Relaxed structures: FeCu4S4

Hydrostatic pressure was applied to FeCu4S4. The atoms and the lattice relaxed at each pressure.

FeCu4S4 (I-42m), spin-polarized, relaxed in r2SCAN+rVV10 (our DFT code):
{"group": "I-42m", "cell": {"a": 5.309, "c": 10.482}, "sites": [["Cu", "4c", 0, 0.5, 0], ["Cu", "4e", 0, 0, 0.2538], ["Fe", "2a", 0, 0, 0], ["S", "8i", 0.2476, 0.2476, 0.8742]]}

FeCu4S4 (I-42m), spin-polarized, relaxed in HSE06 (our DFT code):
{"group": "I-42m", "cell": {"a": 5.402, "c": 10.613}, "sites": [["Cu", "4c", 0, 0.5, 0], ["Cu", "4e", 0, 0, 0.2557], ["Fe", "2a", 0, 0, 0], ["S", "8i", 0.2438, 0.2438, 0.8754]]}

FeCu4S4 (I-42m), spin-polarized, relaxed in WC (SIESTA):
{"group": "I-42m", "cell": {"a": 5.301, "c": 10.503}, "sites": [["Cu", "4c", 0, 0.5, 0], ["Cu", "4e", 0, 0, 0.2524], ["Fe", "2a", 0, 0, 0], ["S", "8i", 0.2485, 0.2485, 0.8743]]}

FeCu4S4 (I-42m), at 1.5 GPa, spin-polarized, relaxed in r2SCAN (our DFT code):
{"group": "I-42m", "cell": {"a": 5.304, "c": 10.469}, "sites": [["Cu", "4c", 0, 0.5, 0], ["Cu", "4e", 0, 0, 0.254], ["Fe", "2a", 0, 0, 0], ["S", "8i", 0.2475, 0.2475, 0.8742]]}

FeCu4S4 (I-42m), at 1.5 GPa, spin-polarized, relaxed in PBEsol (our DFT code):
{"group": "I-42m", "cell": {"a": 5.234, "c": 10.372}, "sites": [["Cu", "4c", 0, 0.5, 0], ["Cu", "4e", 0, 0, 0.252], ["Fe", "2a", 0, 0, 0], ["S", "8i", 0.2491, 0.2491, 0.8741]]}

FeCu4S4 (I-42m), at 1.5 GPa, spin-polarized, relaxed in r2SCAN+rVV10 (our DFT code):
{"group": "I-42m", "cell": {"a": 5.28, "c": 10.426}, "sites": [["Cu", "4c", 0, 0.5, 0], ["Cu", "4e", 0, 0, 0.2538], ["Fe", "2a", 0, 0, 0], ["S", "8i", 0.2482, 0.2482, 0.874]]}

FeCu4S4 (I-42m), at 1.5 GPa, spin-polarized, relaxed in HSE06 (our DFT code):
{"group": "I-42m", "cell": {"a": 5.369, "c": 10.537}, "sites": [["Cu", "4c", 0, 0.5, 0], ["Cu", "4e", 0, 0, 0.2558], ["Fe", "2a", 0, 0, 0], ["S", "8i", 0.2447, 0.2447, 0.8749]]}

FeCu4S4 (I-42m), at 3 GPa, spin-polarized, relaxed in r2SCAN (our DFT code):
{"group": "I-42m", "cell": {"a": 5.277, "c": 10.414}, "sites": [["Cu", "4c", 0, 0.5, 0], ["Cu", "4e", 0, 0, 0.2539], ["Fe", "2a", 0, 0, 0], ["S", "8i", 0.2481, 0.2481, 0.874]]}

FeCu4S4 (I-42m), at 3 GPa, spin-polarized, relaxed in PBEsol (our DFT code):
{"group": "I-42m", "cell": {"a": 5.21, "c": 10.324}, "sites": [["Cu", "4c", 0, 0.5, 0], ["Cu", "4e", 0, 0, 0.252], ["Fe", "2a", 0, 0, 0], ["S", "8i", 0.2496, 0.2496, 0.8739]]}

FeCu4S4 (I-42m), at 3 GPa, spin-polarized, relaxed in r2SCAN+rVV10 (our DFT code):
{"group": "I-42m", "cell": {"a": 5.255, "c": 10.374}, "sites": [["Cu", "4c", 0, 0.5, 0], ["Cu", "4e", 0, 0, 0.2537], ["Fe", "2a", 0, 0, 0], ["S", "8i", 0.2488, 0.2488, 0.8737]]}

FeCu4S4 (I-42m), at 3 GPa, spin-polarized, relaxed in HSE06 (our DFT code):
{"group": "I-42m", "cell": {"a": 5.337, "c": 10.472}, "sites": [["Cu", "4c", 0, 0.5, 0], ["Cu", "4e", 0, 0, 0.2561], ["Fe", "2a", 0, 0, 0], ["S", "8i", 0.2453, 0.2453, 0.8745]]}

FeCu4S4 (I-42m), at 4.5 GPa, spin-polarized, relaxed in r2SCAN (our DFT code):
{"group": "I-42m", "cell": {"a": 5.251, "c": 10.363}, "sites": [["Cu", "4c", 0, 0.5, 0], ["Cu", "4e", 0, 0, 0.2538], ["Fe", "2a", 0, 0, 0], ["S", "8i", 0.2487, 0.2487, 0.8737]]}

FeCu4S4 (I-42m), at 4.5 GPa, spin-polarized, relaxed in PBEsol (our DFT code):
{"group": "I-42m", "cell": {"a": 5.186, "c": 10.28}, "sites": [["Cu", "4c", 0, 0.5, 0], ["Cu", "4e", 0, 0, 0.2519], ["Fe", "2a", 0, 0, 0], ["S", "8i", 0.2499, 0.2499, 0.3737]]}

FeCu4S4 (I-42m), at 4.5 GPa, spin-polarized, relaxed in r2SCAN+rVV10 (our DFT code):
{"group": "I-42m", "cell": {"a": 5.23, "c": 10.328}, "sites": [["Cu", "4c", 0, 0.5, 0], ["Cu", "4e", 0, 0, 0.2535], ["Fe", "2a", 0, 0, 0], ["S", "8i", 0.2493, 0.2493, 0.8735]]}

FeCu4S4 (I-42m), at 4.5 GPa, spin-polarized, relaxed in HSE06 (our DFT code):
{"group": "I-42m", "cell": {"a": 5.31, "c": 10.411}, "sites": [["Cu", "4c", 0, 0.5, 0], ["Cu", "4e", 0, 0, 0.2561], ["Fe", "2a", 0, 0, 0], ["S", "8i", 0.2459, 0.2459, 0.8742]]}

FeCu4S4 (I-42m), at 4.5 GPa, spin-polarized, relaxed in WC (SIESTA):
{"group": "I-42m", "cell": {"a": 5.22, "c": 10.354}, "sites": [["Cu", "4c", 0, 0.5, 0], ["Cu", "4e", 0, 0, 0.2519], ["Fe", "2a", 0, 0, 0], ["S", "8i", 0.2497, 0.2497, 0.3737]]}
